Relaxed structures: Cr4Ni

Films of Cr4Ni with (010) faces were cut to different thicknesses. Each has the bulk's composition, and bare surfaces. Indices refer to the conventional cell of the ordered crystal (Fmmm). On the cubic axes of the simpler crystal in which Cr and Ni aren't told apart, (010) is of the type {110}. The in-plane lattice was held at the bulk's, and all atoms relaxed.

The (010) surface of Cr4Ni (Fmmm), 3.9 Å film, relaxed in r2SCAN:
10
Lattice="10.0362 0.0009 0 -0.4125 2.8468 0 0 0 14.9355" pbc="T T F"
Ni -0.206 1.423 6.498
Cr 1.954 0.283 6.639
Cr 5.891 0.854 6.576
Cr 3.733 1.994 6.576
Cr 7.67 2.565 6.639
Cr 7.876 1.141 8.297
Cr 1.748 1.706 8.297
Ni 0 0 8.437
Cr 3.939 0.571 8.36
Cr 5.685 2.277 8.36

The (010) surface of Cr4Ni (Fmmm), 3.9 Å film, relaxed in PBEsol:
10
Lattice="9.9972 0 0 -0.4111 2.8375 0 0 0 14.9355" pbc="T T F"
Ni -0.206 1.419 6.499
Cr 1.951 0.283 6.641
Cr 5.866 0.85 6.579
Cr 3.72 1.988 6.579
Cr 7.635 2.555 6.641
Cr 7.84 1.136 8.294
Cr 1.746 1.702 8.294
Ni 0 0 8.436
Cr 3.926 0.569 8.356
Cr 5.66 2.269 8.356

The (010) surface of Cr4Ni (Fmmm), 5.8 Å film, spin-polarized, relaxed in r2SCAN (doubtful):
15
Lattice="10.0362 0.0009 0 -0.4125 2.8468 0 0 0 16.871" pbc="T T F"
Cr 1.894 0.274 6.306
Cr 7.73 2.573 6.306
Cr 6.022 0.873 6.389
Cr 3.601 1.975 6.389
Ni -0.206 1.423 6.538
Ni 0 0 8.436
Cr 3.809 0.552 8.436
Cr 7.943 1.151 8.436
Cr 1.681 1.697 8.436
Cr 5.814 2.296 8.436
Ni -0.206 1.423 10.333
Cr 6.022 0.873 10.482
Cr 3.601 1.975 10.482
Cr 1.894 0.274 10.565
Cr 7.73 2.573 10.565

The (010) surface of Cr4Ni (Fmmm), 5.8 Å film, spin-polarized, relaxed in PBEsol (doubtful):
15
Lattice="9.9972 0 0 -0.4111 2.8375 0 0 0 16.871" pbc="T T F"
Cr 2.029 0.294 6.546
Cr 5.946 0.862 6.511
Ni -0.206 1.419 6.52
Cr 3.64 1.976 6.511
Cr 7.557 2.544 6.546
Ni 0 0 8.436
Cr 3.918 0.568 8.436
Cr 7.855 1.138 8.436
Cr 1.731 1.699 8.436
Cr 5.668 2.27 8.436
Cr 2.029 0.294 10.325
Cr 7.557 2.544 10.325
Cr 5.946 0.862 10.36
Ni -0.206 1.419 10.351
Cr 3.64 1.976 10.36
